Triclinic AuCu2GaS4 from first principles

This crystal was modelled from AuCu2GaS4 (I-42m) by rearranging the Cu and Au atoms into a pattern of space group P1.

r2SCAN: meta-GGA DFT (VASP), gave the structure
HSE06: hybrid DFT (VASP), at the r2SCAN geometry
PBEsol: plane-wave DFT (VASP), relaxed for itself

Computing times, on virtual CPUs of a shared AMD EPYC server
Method | k-points | One run
r2SCAN (VASP) | 5×5×4 | not given
r2SCAN (GPAW) | 5×5×4 | 8.6 min on 8 CPUs
PBEsol (VASP) | 5×5×4 | not given
HSE06 (VASP) | 6×6×4 | not given
PBEsol+DMFT (w2dynamics) | 6×6×4 | not given
One run is the wall time to compute the 16-atom cell from scratch, at fixed geometry with those k-points, plus any analysis of its bands, orbitals and charges, which differs between methods. HSE06 (VASP) takes its exact exchange from every second k-point along each axis. DMFT's k-points and times are for primitive cells, which can have fewer atoms, and one run covers its bands and all the iterations of its loop.

The formation energy's elemental references include the S8 molecule. HSE06 tends to make a metal's bands too wide and its moments too large, so a GGA is often nearer to measurement. The density of states is a broadened average over interpolated bands, and can be 20% or more from the value at the Fermi level itself. The k-mesh alone can make changes of about 3% in the density of states, so its trend here is hardly resolved.

The crystal is triclinic (P1). Its primitive cell in fractional coordinates:
a, b, c = 6.517, 6.556, 7.572 Å; α, β, γ = 89.84°, 89.95°, 70.73°
S 0.1256 0.6368 0.0145
S 0.6301 0.1004 0.4994
S 0.126 0.1293 0.2472
S 0.6118 0.6411 0.7639
S 0.6233 0.1294 0.0004
S 0.1139 0.6308 0.4834
S 0.6323 0.6367 0.2387
S 0.131 0.1002 0.7506
Cu 0.9978 0.4974 0.2453
Cu 0.4993 0.0046 0.7549
Cu 0.4985 0.0034 0.2454
Cu 0.9969 0.004 0.0039
Au 0.0067 0.4925 0.7533
Au 0.5074 0.4931 0.4997
Ga 0.4977 0.4986 0.0063
Ga 0.0017 0.0017 0.4932

Property | r2SCAN | HSE06 | PBEsol
Formation energy (eV/atom) | −0.384 | n/a | −0.317
Volume per atom (Å³) | 19.09 | n/a | 18.69
Density of states within 0.4 eV of E_F (states/eV per atom) | 0.58 | 0.45 | 0.57

It has no band gap in r2SCAN, and the states at the Fermi level are mainly Cu d and S p. It has none in HSE06 either. Dynamical mean-field theory (PBEsol+DMFT in w2dynamics; U = 9.4 eV and J = 0.98 eV on Cu d; a static U of 3 eV on S p) describes the paramagnet at 600 K. Such results depend on U and J, and some true Mott insulators stay metals. The paramagnet is a Fermi liquid. It has a mass enhancement of 1.0 and no large unscreened d moment.

At 0 K, the machine-learned potential PET-OMAD-S finds no imaginary vibration in a supercell of 64 atoms. In r2SCAN another ordering, of space group C2, lies 4 meV/atom lower.